Relaxed structures: TiGeSi

In TiGeSi, one Si atom in 12 was replaced by Al, Ga or As. All runs used one cell of 36 atoms, in which the atoms and the lattice relaxed.

TiGeSi (F222), relaxed in r2SCAN:
{"group": "F222", "cell": {"a": 4.897, "b": 8.431, "c": 8.653}, "sites": [["Ge", "8f", 0, 0.1645, 0], ["Si", "8i", 0.25, 0.0848, 0.25], ["Ti", "4b", 0, 0, 0.5], ["Ti", "4d", 0.25, 0.25, 0.75]]}

Al substituting for Si in TiGeSi (F222), 1 in 12, relaxed in r2SCAN:
36
Lattice="0 -8.4381 0 -7.3618 0 4.3481 -7.3543 0 -4.3354" pbc="T T T"
Ti -7.355 -4.204 -4.331
Ge -7.334 -1.372 -4.316
Al -6.13 -7.747 -2.166
Ti -8.616 -6.305 -2.166
Si -6.13 -4.938 -2.166
Si -8.591 -3.499 -2.159
Ti -6.13 -2.182 -2.166
Si -8.539 -0.687 -2.152
Si -3.721 -0.687 -2.18
Ti -12.233 -0.019 -0.055
Ge -9.811 -7.062 0.008
Ge -4.905 -7.042 0.005
Ge -0.001 -7.042 -0.001
Ge -12.275 -5.642 0.027
Ge -7.346 -5.642 -0.01
Ge -2.453 -5.6 0.002
Ti -9.811 -4.232 0.008
Ti -4.905 -4.204 -0.001
Ge -12.255 -2.841 0.001
Ge -7.367 -2.841 0.016
Ge -2.453 -2.822 0.002
Ge -9.811 -1.386 0.008
Ge -4.926 -1.372 -0.015
Ti -2.453 -0.008 0.002
Ti -7.388 -0.019 0.072
Si -8.594 -7.713 2.2
Si -3.674 -7.713 2.152
Ti -11.005 -6.305 2.183
Ti -6.134 -6.326 2.176
Si -8.581 -4.934 2.176
Si -3.687 -4.934 2.176
Si -11.031 -3.499 2.176
Si -6.134 -3.505 2.176
Ti -8.585 -2.098 2.185
Ti -3.682 -2.098 2.167
Si -6.134 -0.706 2.176

Al substituting for Si in TiGeSi (F222), 1 in 12, relaxed in PBEsol:
36
Lattice="0 -8.3664 0 -7.3206 0 4.3341 -7.3142 0 -4.3231" pbc="T T T"
Ti -7.314 -4.169 -4.319
Ge -7.296 -1.37 -4.306
Al -6.096 -7.683 -2.16
Ti -8.569 -6.251 -2.16
Si -6.096 -4.885 -2.16
Si -8.543 -3.479 -2.155
Ti -6.096 -2.161 -2.16
Si -3.693 -0.675 -2.174
Si -8.499 -0.675 -2.145
Ti -12.167 -0.019 -0.053
Ge -9.757 -6.994 0.007
Ge -4.876 -6.975 0.006
Ge -12.205 -5.598 0.024
Ge -7.308 -5.598 -0.009
Ge -2.439 -5.561 0.002
Ti -9.757 -4.196 0.007
Ti -4.878 -4.169 -0.001
Ge -12.188 -2.809 0
Ge -7.325 -2.809 0.014
Ge -2.439 -2.791 0.002
Ge -9.757 -1.384 0.007
Ge -4.897 -1.37 -0.014
Ti -2.439 -0.008 0.002
Ti -7.346 -0.019 0.067
Si -3.653 -7.66 2.147
Si -8.546 -7.66 2.191
Ti -10.944 -6.251 2.175
Ti -6.099 -6.272 2.169
Si -8.533 -4.881 2.169
Si -3.666 -4.881 2.169
Si -10.97 -3.479 2.169
Si -6.099 -3.486 2.169
Ti -8.538 -2.081 2.177
Ti -3.661 -2.081 2.161
Si -6.099 -0.69 2.169
Ge -7.323 -6.975 4.332

Ga substituting for Si in TiGeSi (F222), 1 in 12, relaxed in r2SCAN:
36
Lattice="0 -8.4436 0 -7.3615 0 4.3425 -7.3572 0 -4.3352" pbc="T T T"
Ti -7.358 -4.211 -4.329
Ge -7.343 -1.378 -4.323
Ga -6.132 -7.764 -2.166
Ti -8.614 -6.313 -2.168
Si -6.132 -4.923 -2.166
Si -8.59 -3.5 -2.162
Ti -6.132 -2.168 -2.166
Si -8.563 -0.708 -2.156
Si -3.7 -0.708 -2.176
Ge -9.812 -7.063 0.005
Ge -4.896 -7.045 0.011
Ge -12.276 -5.635 0.02
Ge -7.349 -5.635 -0.011
Ge -2.453 -5.601 0.001
Ti -9.812 -4.23 0.005
Ti -4.905 -4.211 -0.003
Ge -12.261 -2.84 0
Ge -7.364 -2.84 0.01
Ge -2.453 -2.825 0.001
Ge -9.812 -1.387 0.005
Ge -4.92 -1.378 -0.009
Ti -12.242 -0.014 -0.043
Ti -2.453 -0.003 0.001
Ti -7.382 -0.014 0.053
Si -8.594 -7.721 2.187
Si -3.674 -7.721 2.157
Ti -11.011 -6.313 2.177
Ti -6.134 -6.332 2.172
Si -8.58 -4.936 2.17
Si -3.688 -4.936 2.174
Si -11.034 -3.5 2.171
Si -6.134 -3.509 2.172
Ti -8.586 -2.103 2.177
Ti -3.682 -2.103 2.168
Si -6.134 -0.707 2.172
Ge -7.372 -7.045 4.334

Ga substituting for Si in TiGeSi (F222), 1 in 12, relaxed in PBEsol:
36
Lattice="0 -8.3694 0 -7.3195 0 4.3289 -7.3157 0 -4.3225" pbc="T T T"
Ti -7.317 -4.175 -4.317
Ge -7.304 -1.375 -4.312
Ga -6.097 -7.696 -2.16
Ti -8.564 -6.258 -2.162
Si -6.097 -4.875 -2.16
Si -8.541 -3.48 -2.156
Ti -6.097 -2.145 -2.16
Si -8.518 -0.691 -2.15
Si -3.677 -0.691 -2.17
Ge -9.757 -6.993 0.004
Ge -4.87 -6.976 0.01
Ge -12.204 -5.591 0.017
Ge -7.31 -5.591 -0.009
Ge -2.439 -5.56 0.001
Ti -9.757 -4.193 0.004
Ti -4.878 -4.175 -0.003
Ge -12.192 -2.806 0
Ge -7.322 -2.806 0.008
Ge -2.439 -2.792 0.001
Ge -9.757 -1.385 0.004
Ge -4.891 -1.375 -0.008
Ti -12.174 -0.013 -0.041
Ti -7.339 -0.013 0.05
Ti -2.439 -0.003 0.001
Si -8.545 -7.665 2.179
Si -3.653 -7.665 2.152
Ti -10.949 -6.258 2.17
Ti -6.099 -6.276 2.166
Si -8.532 -4.882 2.164
Si -3.666 -4.882 2.167
Si -10.972 -3.48 2.165
Si -6.099 -3.488 2.166
Ti -8.537 -2.086 2.169
Ti -3.661 -2.086 2.162
Si -6.099 -0.691 2.166
Ge -7.328 -6.976 4.321

As substituting for Si in TiGeSi (F222), 1 in 12, relaxed in r2SCAN:
36
Lattice="0 -8.4491 0 -7.3615 0 4.3194 -7.3704 0 -4.3345" pbc="T T T"
As -6.141 -7.715 -2.17
Ti -8.585 -6.343 -2.175
Ti -3.696 -6.343 -2.165
Si -11.053 -4.935 -2.17
Si -6.141 -4.873 -2.17
Si -8.597 -3.506 -2.173
Si -3.684 -3.506 -2.167
Ti -11.053 -2.117 -2.169
Ti -6.141 -2.082 -2.17
Si -8.655 -0.772 -2.174
Si -11.038 -7.75 -2.149
Ti -2.455 -8.443 -0.003
Ge -9.821 -7.048 -0.01
Ge -12.276 -5.6 -0.019
Ge -7.366 -5.6 -0.002
Ge -2.455 -5.594 -0.003
Ti -9.821 -4.226 -0.01
Ti -4.909 -4.23 -0.003
Ti -0.002 -4.23 -0.002
Ge -12.283 -2.839 -0.008
Ge -7.36 -2.839 -0.012
Ge -2.455 -2.84 -0.003
Ge -9.821 -1.403 -0.01
Ge -4.9 -1.395 0.007
Ti -12.28 -0.004 0.006
Ti -7.363 -0.004 -0.027
Ge -4.852 -7.041 0.055
Si -8.604 -7.75 2.129
Si -8.59 -4.935 2.15
Ti -8.589 -2.117 2.149
Ti -6.136 -6.336 2.157
Si -6.136 -3.507 2.157
Si -10.988 -0.772 2.154
Si -6.136 -0.724 2.157
Ge -7.42 -7.041 4.26
Ge -7.372 -1.395 4.308

As substituting for Si in TiGeSi (F222), 1 in 12, relaxed in PBEsol:
36
Lattice="0 -8.3715 0 -7.3186 0 4.3073 -7.3266 0 -4.321" pbc="T T T"
As -6.104 -7.653 -2.163
Ti -8.534 -6.287 -2.168
Ti -3.675 -6.287 -2.158
Si -10.987 -4.881 -2.163
Si -6.104 -4.825 -2.163
Si -8.547 -3.488 -2.166
Si -3.661 -3.488 -2.16
Ti -10.988 -2.098 -2.162
Ti -6.104 -2.064 -2.163
Si -8.598 -0.749 -2.167
Si -10.975 -7.687 -2.143
Ti -2.441 -8.364 -0.002
Ge -9.763 -6.976 -0.009
Ge -12.205 -5.558 -0.016
Ge -7.322 -5.558 -0.002
Ge -2.441 -5.551 -0.002
Ti -9.763 -4.187 -0.009
Ti -4.88 -4.191 -0.003
Ti -0.002 -4.191 -0.002
Ge -12.21 -2.804 -0.007
Ge -7.317 -2.804 -0.011
Ge -2.441 -2.804 -0.002
Ge -9.763 -1.397 -0.009
Ge -4.873 -1.39 0.006
Ti -12.208 -0.003 0.008
Ti -7.319 -0.003 -0.026
Ge -4.828 -6.97 0.051
Si -8.552 -7.687 2.125
Si -8.539 -4.881 2.144
Ti -8.539 -2.098 2.144
Si -10.928 -0.749 2.149
Ti -6.1 -6.279 2.151
Si -6.1 -3.485 2.151
Si -6.1 -0.705 2.151
Ge -7.372 -6.97 4.251
Ge -7.328 -1.39 4.296
